Relaxed structures: NaLuO2

Hydrostatic pressure was applied to NaLuO2. The atoms and the lattice relaxed at each pressure.

NaLuO2 (P63/mmc), relaxed in N12 (VASP):
{"group": "P6_3/mmc", "cell": {"a": 3.305, "c": 11.169}, "sites": [["Lu", "2a", 0, 0, 0], ["Na", "2c", "1/3", "2/3", 0.25], ["O", "4f", "1/3", "2/3", 0.6032]]}

NaLuO2 (P63/mmc), relaxed in optB86b-vdW (VASP):
{"group": "P6_3/mmc", "cell": {"a": 3.313, "c": 11.2}, "sites": [["Lu", "2a", 0, 0, 0], ["Na", "2c", "1/3", "2/3", 0.25], ["O", "4f", "1/3", "2/3", 0.6043]]}

NaLuO2 (P63/mmc), relaxed in SCAN (VASP):
{"group": "P6_3/mmc", "cell": {"a": 3.304, "c": 11.117}, "sites": [["Lu", "2a", 0, 0, 0], ["Na", "2c", "1/3", "2/3", 0.25], ["O", "4f", "1/3", "2/3", 0.6046]]}

NaLuO2 (P63/mmc), relaxed in rev-vdW-DF2 (CP2K):
{"group": "P6_3/mmc", "cell": {"a": 3.313, "c": 11.203}, "sites": [["Lu", "2a", 0, 0, 0], ["Na", "2c", "1/3", "2/3", 0.25], ["O", "4f", "1/3", "2/3", 0.6037]]}

NaLuO2 (P63/mmc), at 2 GPa, relaxed in r2SCAN (our DFT code):
{"group": "P6_3/mmc", "cell": {"a": 3.29, "c": 11.067}, "sites": [["Lu", "2a", 0, 0, 0], ["Na", "2c", "1/3", "2/3", 0.25], ["O", "4f", "1/3", "2/3", 0.605]]}

NaLuO2 (P63/mmc), at 2 GPa, relaxed in PBEsol (our DFT code):
{"group": "P6_3/mmc", "cell": {"a": 3.279, "c": 11.062}, "sites": [["Lu", "2a", 0, 0, 0], ["Na", "2c", "1/3", "2/3", 0.25], ["O", "4f", "1/3", "2/3", 0.6047]]}

NaLuO2 (P63/mmc), at 2 GPa, relaxed in N12 (VASP):
{"group": "P6_3/mmc", "cell": {"a": 3.287, "c": 11.056}, "sites": [["Lu", "2a", 0, 0, 0], ["Na", "2c", "1/3", "2/3", 0.25], ["O", "4f", "1/3", "2/3", 0.6044]]}

NaLuO2 (P63/mmc), at 2 GPa, relaxed in optB86b-vdW (VASP):
{"group": "P6_3/mmc", "cell": {"a": 3.295, "c": 11.088}, "sites": [["Lu", "2a", 0, 0, 0], ["Na", "2c", "1/3", "2/3", 0.25], ["O", "4f", "1/3", "2/3", 0.6055]]}

NaLuO2 (P63/mmc), at 2 GPa, relaxed in SCAN (VASP):
{"group": "P6_3/mmc", "cell": {"a": 3.287, "c": 11.007}, "sites": [["Lu", "2a", 0, 0, 0], ["Na", "2c", "1/3", "2/3", 0.25], ["O", "4f", "1/3", "2/3", 0.6056]]}

NaLuO2 (P63/mmc), at 4 GPa, relaxed in r2SCAN (our DFT code):
{"group": "P6_3/mmc", "cell": {"a": 3.274, "c": 10.97}, "sites": [["Lu", "2a", 0, 0, 0], ["Na", "2c", "1/3", "2/3", 0.25], ["O", "4f", "1/3", "2/3", 0.6059]]}

NaLuO2 (P63/mmc), at 4 GPa, relaxed in PBEsol (our DFT code):
{"group": "P6_3/mmc", "cell": {"a": 3.263, "c": 10.961}, "sites": [["Lu", "2a", 0, 0, 0], ["Na", "2c", "1/3", "2/3", 0.25], ["O", "4f", "1/3", "2/3", 0.6057]]}

NaLuO2 (P63/mmc), at 4 GPa, relaxed in N12 (VASP):
{"group": "P6_3/mmc", "cell": {"a": 3.271, "c": 10.955}, "sites": [["Lu", "2a", 0, 0, 0], ["Na", "2c", "1/3", "2/3", 0.25], ["O", "4f", "1/3", "2/3", 0.6054]]}

NaLuO2 (P63/mmc), at 4 GPa, relaxed in optB86b-vdW (VASP):
{"group": "P6_3/mmc", "cell": {"a": 3.279, "c": 10.989}, "sites": [["Lu", "2a", 0, 0, 0], ["Na", "2c", "1/3", "2/3", 0.25], ["O", "4f", "1/3", "2/3", 0.6065]]}

NaLuO2 (P63/mmc), at 4 GPa, relaxed in SCAN (VASP):
{"group": "P6_3/mmc", "cell": {"a": 3.265, "c": 10.934}, "sites": [["Lu", "2a", 0, 0, 0], ["Na", "2c", "1/3", "2/3", 0.25], ["O", "4f", "1/3", "2/3", 0.6068]]}

NaLuO2 (P63/mmc), at 6 GPa, relaxed in r2SCAN (our DFT code):
{"group": "P6_3/mmc", "cell": {"a": 3.259, "c": 10.882}, "sites": [["Lu", "2a", 0, 0, 0], ["Na", "2c", "1/3", "2/3", 0.25], ["O", "4f", "1/3", "2/3", 0.6068]]}

NaLuO2 (P63/mmc), at 6 GPa, relaxed in PBEsol (our DFT code):
{"group": "P6_3/mmc", "cell": {"a": 3.248, "c": 10.87}, "sites": [["Lu", "2a", 0, 0, 0], ["Na", "2c", "1/3", "2/3", 0.25], ["O", "4f", "1/3", "2/3", 0.6067]]}

NaLuO2 (P63/mmc), at 6 GPa, relaxed in N12 (VASP):
{"group": "P6_3/mmc", "cell": {"a": 3.256, "c": 10.863}, "sites": [["Lu", "2a", 0, 0, 0], ["Na", "2c", "1/3", "2/3", 0.25], ["O", "4f", "1/3", "2/3", 0.6064]]}

NaLuO2 (P63/mmc), at 6 GPa, relaxed in optB86b-vdW (VASP):
{"group": "P6_3/mmc", "cell": {"a": 3.263, "c": 10.899}, "sites": [["Lu", "2a", 0, 0, 0], ["Na", "2c", "1/3", "2/3", 0.25], ["O", "4f", "1/3", "2/3", 0.6074]]}

NaLuO2 (P63/mmc), at 6 GPa, relaxed in SCAN (VASP):
{"group": "P6_3/mmc", "cell": {"a": 3.255, "c": 10.828}, "sites": [["Lu", "2a", 0, 0, 0], ["Na", "2c", "1/3", "2/3", 0.25], ["O", "4f", "1/3", "2/3", 0.6076]]}
